Relaxed structures: WGa4

One point defect at a time was put into WGa4: Ga vacancy; W vacancy. The perfect cell has 40 atoms. Its lattice was held, and the atoms relaxed.

WGa4 (Im-3m), relaxed in r2SCAN+D3(BJ)-ATM:
{"group": "Im-3m", "cell": {"a": 5.827}, "sites": [["Ga", "8c", 0.25, 0.25, 0.25], ["W", "2a", 0, 0, 0]]}

A neutral Ga vacancy in WGa4 (Im-3m), 40-atom cell, spin-polarized, relaxed in r2SCAN:
{"group": "R-3m", "cell": {"a": 16.53, "c": 10.123}, "sites": [["Ga", "3a", 0, 0, 0], ["Ga", "9d", 0, 0.5, 0.5], ["Ga", "9e", 0, 0.5, 0], ["Ga", "18f", 0, 0.2488, 0], ["Ga", "18g", 0, 0.251, 0.5], ["Ga", "18h", 0.0829, 0.1659, 0.1705], ["Ga", "18h", 0.0833, 0.1667, 0.6635], ["W", "6c", 0, 0, 0.2519], ["W", "18h", 0.0007, 0.5004, 0.7504]]}

A neutral Ga vacancy in WGa4 (Im-3m), 40-atom cell, spin-polarized, relaxed in PBEsol:
{"group": "R-3m", "cell": {"a": 16.472, "c": 10.087}, "sites": [["Ga", "3a", 0, 0, 0], ["Ga", "9d", 0, 0.5, 0.5], ["Ga", "9e", 0, 0.5, 0], ["Ga", "18f", 0, 0.2487, 0], ["Ga", "18g", 0, 0.2516, 0.5], ["Ga", "18h", 0.0829, 0.1658, 0.1706], ["Ga", "18h", 0.0831, 0.1662, 0.6615], ["W", "6c", 0, 0, 0.2527], ["W", "18h", 0.0009, 0.5004, 0.7505]]}

A neutral Ga vacancy in WGa4 (Im-3m), 40-atom cell, spin-polarized, relaxed in r2SCAN+D3(BJ)-ATM:
{"group": "R-3m", "cell": {"a": 16.48, "c": 10.092}, "sites": [["Ga", "3a", 0, 0, 0], ["Ga", "9d", 0, 0.5, 0.5], ["Ga", "9e", 0, 0.5, 0], ["Ga", "18f", 0, 0.2488, 0], ["Ga", "18g", 0, 0.2509, 0.5], ["Ga", "18h", 0.083, 0.166, 0.1709], ["Ga", "18h", 0.0838, 0.1676, 0.6657], ["W", "6c", 0, 0, 0.2524], ["W", "18h", 0.0007, 0.5004, 0.7504]]}

A neutral W vacancy in WGa4 (Im-3m), 40-atom cell, relaxed in r2SCAN:
{"group": "Im-3m", "cell": {"a": 11.688}, "sites": [["Ga", "16f", 0.1209, 0.1209, 0.1209], ["Ga", "48k", 0.1244, 0.1244, 0.3742], ["W", "6b", 0, 0, 0.5], ["W", "8c", 0.25, 0.25, 0.25]]}

A neutral W vacancy in WGa4 (Im-3m), 40-atom cell, relaxed in PBEsol:
{"group": "Im-3m", "cell": {"a": 11.647}, "sites": [["Ga", "16f", 0.1208, 0.1208, 0.1208], ["Ga", "48k", 0.1245, 0.1245, 0.3743], ["W", "6b", 0, 0, 0.5], ["W", "8c", 0.25, 0.25, 0.25]]}

A neutral W vacancy in WGa4 (Im-3m), 40-atom cell, relaxed in r2SCAN+D3(BJ)-ATM:
{"group": "Im-3m", "cell": {"a": 11.653}, "sites": [["Ga", "16f", 0.1207, 0.1207, 0.1207], ["Ga", "48k", 0.1244, 0.1244, 0.3742], ["W", "6b", 0, 0, 0.5], ["W", "8c", 0.25, 0.25, 0.25]]}
